Relaxed structures: HfTi3O8

In HfTi3O8, one Ti atom in 9 (site 2 of 2) was replaced by Nb, Ta or Bi. All runs used one cell of 36 atoms, in which the atoms and the lattice relaxed.

Nb substituting for Ti (site 2 of 2) in HfTi3O8 (Immm), 1 in 9, relaxed in PBEsol (VASP):
{"group": "Immm", "cell": {"a": 6.59, "b": 6.607, "c": 18.149}, "sites": [["Hf", "2d", 0, 0.5, 0], ["Hf", "4j", 0, 0.5, 0.3295], ["Nb", "2b", 0, 0.5, 0.5], ["O", "4g", 0, 0.1888, 0], ["O", "4h", 0, 0.1942, 0.5], ["O", "8l", 0, 0.19, 0.3337], ["O", "8l", 0, 0.1925, 0.1667], ["O", "8m", 0.1997, 0.5, 0.4192], ["O", "8m", 0.1999, 0.5, 0.0871], ["O", "8m", 0.2002, 0.5, 0.2447], ["Ti", "4i", 0, 0, 0.0834], ["Ti", "4i", 0, 0, 0.2485], ["Ti", "4i", 0, 0, 0.4138], ["Ti", "4j", 0, 0.5, 0.1651]]}

Ta substituting for Ti (site 2 of 2) in HfTi3O8 (Immm), 1 in 9, spin-polarized, relaxed in PBEsol (VASP):
{"group": "Immm", "cell": {"a": 6.591, "b": 6.609, "c": 18.164}, "sites": [["Hf", "2d", 0, 0.5, 0], ["Hf", "4j", 0, 0.5, 0.3289], ["O", "4g", 0, 0.1891, 0], ["O", "4h", 0, 0.1952, 0.5], ["O", "8l", 0, 0.1902, 0.3338], ["O", "8l", 0, 0.1928, 0.1666], ["O", "8m", 0.1996, 0.5, 0.4191], ["O", "8m", 0.1998, 0.5, 0.0871], ["O", "8m", 0.2004, 0.5, 0.2447], ["Ta", "2b", 0, 0.5, 0.5], ["Ti", "4i", 0, 0, 0.0835], ["Ti", "4i", 0, 0, 0.2482], ["Ti", "4i", 0, 0, 0.4134], ["Ti", "4j", 0, 0.5, 0.1648]]}

Bi substituting for Ti (site 2 of 2) in HfTi3O8 (Immm), 1 in 9, spin-polarized, relaxed in PBEsol (VASP):
{"group": "Immm", "cell": {"a": 6.607, "b": 6.648, "c": 18.406}, "sites": [["Bi", "2b", 0, 0.5, 0.5], ["Hf", "2d", 0, 0.5, 0], ["Hf", "4j", 0, 0.5, 0.3265], ["O", "4g", 0, 0.187, 0], ["O", "4h", 0, 0.1751, 0.5], ["O", "8l", 0, 0.1898, 0.3339], ["O", "8l", 0, 0.1937, 0.1701], ["O", "8m", 0.1967, 0.5, 0.0872], ["O", "8m", 0.2009, 0.5, 0.2424], ["O", "8m", 0.2136, 0.5, 0.4081], ["Ti", "4i", 0, 0, 0.0834], ["Ti", "4i", 0, 0, 0.2469], ["Ti", "4i", 0, 0, 0.4108], ["Ti", "4j", 0, 0.5, 0.1645]]}
